Relaxed structures: Sc2BiFeO6

In Sc2BiFeO6, every Fe atom was replaced by Al, Ni or Ru. Each began in the structure of Sc2BiFeO6, and the atoms and the lattice relaxed within its symmetry.

Sc2BiRuO6 (R3), spin-polarized, relaxed in PBEsol (VASP):
{"group": "R3", "cell": {"a": 5.435, "c": 14.231}, "sites": [["Bi", "3a", 0, 0, 0.0064], ["O", "9b", 0.0137, 0.6451, 0.5432], ["O", "9b", 0.0185, 0.415, 0.0504], ["Ru", "3a", 0, 0, 0.7918], ["Sc", "3a", 0, 0, 0.278], ["Sc", "3a", 0, 0, 0.4892]]}

Sc2BiAlO6 (R3), held on the lattice of Sc2BiFeO6, relaxed in PBEsol (VASP):
{"group": "R3", "cell": {"a": 5.428, "c": 14.217}, "sites": [["Al", "3a", 0, 0, 0.2141], ["Bi", "3a", 0, 0, 0.9946], ["O", "9b", 0.054, 0.69, 0.7901], ["O", "9b", 0.0919, 0.3416, 0.2806], ["Sc", "3a", 0, 0, 0.511], ["Sc", "3a", 0, 0, 0.7221]]}
